Relaxed structures: Au5Zn2Ga2

Films of Au5Zn2Ga2 were cut with (001), (100) or (110) faces. Each has the bulk's composition, and bare surfaces. Indices refer to the conventional cell of the ordered crystal (C2/m). The in-plane lattice was held at the bulk's, and all atoms relaxed.

The (001) surface of Au5Zn2Ga2 (C2/m), 10.5 Å film, relaxed in PBEsol:
18
Lattice="4.0489 0 0 -2.0245 7.1935 0 0 0 21.6381" pbc="T T F"
Au 0 1.096 6.611
Ga 2.024 2.607 6.945
Au 0 4.12 6.882
Zn 0 6.733 6.867
Au 2.024 5.6 8.178
Ga 0 1.005 9.225
Zn 0 4.25 9.504
Au 2.024 2.547 9.659
Au 0 6.766 9.942
Au 0 2.782 11.696
Au 2.024 7.001 11.979
Zn 0 5.298 12.134
Ga 2.024 1.349 12.413
Au 2.024 3.947 13.46
Ga 2.024 6.941 14.693
Zn 0 2.815 14.771
Au 0 5.428 14.756
Au 2.024 1.258 15.027

The (100) surface of Au5Zn2Ga2 (C2/m), 13.8 Å film, relaxed in PBEsol:
18
Lattice="4.0489 0 0 0 5.4979 0 0 0 25.4887" pbc="T T F"
Ga 2.024 1.794 6.709
Au 2.024 4.798 7.007
Au 0 3.015 7.61
Zn 0 0.382 8.18
Au 2.024 2.349 9.525
Zn 0 3.895 10.131
Au 0 0.907 10.765
Au 2.024 4.684 11.729
Ga 2.024 2.087 12.167
Ga 0 4.244 13.321
Au 0 1.648 13.76
Au 2.024 5.425 14.724
Zn 2.024 2.437 15.358
Au 0 3.983 15.964
Zn 2.024 0.451 17.309
Au 2.024 3.316 17.879
Au 0 1.533 18.481
Ga 0 4.537 18.78

The (110) surface of Au5Zn2Ga2 (C2/m), 7.8 Å film, relaxed in PBEsol:
18
Lattice="5.4979 0.0004 0 -2.11 7.1688 0 0 0 20.2232" pbc="T T F"
Ga 0.876 4.071 7.326
Au 3.68 4.046 7.405
Au 1.86 6.428 7.395
Zn -0.859 6.54 7.404
Au -0.09 1.719 7.714
Zn 2.749 1.542 7.886
Ga 3.081 5.324 9.628
Au 1.582 3.133 9.822
Au 1.177 0.341 9.927
Au 4.321 3.088 10.296
Au 3.916 0.296 10.401
Ga 0.307 5.274 10.595
Zn 2.749 1.887 12.338
Au 0.09 1.71 12.509
Zn 4.247 4.057 12.82
Au 1.528 4.17 12.828
Au -0.292 6.552 12.819
Ga 2.512 6.526 12.897
